Relaxed structures: Al3Ni2

In Al3Ni2, every Ni atom was replaced by Cu or Pd. Each began in the structure of Al3Ni2, and the atoms and the lattice relaxed within its symmetry.

Al3Cu2 (P-3m1), relaxed in PBEsol (VASP):
{"group": "P-3m1", "cell": {"a": 4.1, "c": 4.988}, "sites": [["Al", "1a", 0, 0, 0], ["Al", "2d", "1/3", "2/3", 0.6486], ["Cu", "2d", "1/3", "2/3", 0.1576]]}

Al3Pd2 (P-3m1), relaxed in PBEsol (VASP):
{"group": "P-3m1", "cell": {"a": 4.2, "c": 5.164}, "sites": [["Al", "1a", 0, 0, 0], ["Al", "2d", "1/3", "2/3", 0.6452], ["Pd", "2d", "1/3", "2/3", 0.1559]]}

Al3Pd2 (P-3m1), held on the lattice of Al3Ni2, relaxed in PBEsol (VASP):
{"group": "P-3m1", "cell": {"a": 3.998, "c": 4.874}, "sites": [["Al", "1a", 0, 0, 0], ["Al", "2d", "1/3", "2/3", 0.643], ["Pd", "2d", "1/3", "2/3", 0.1569]]}
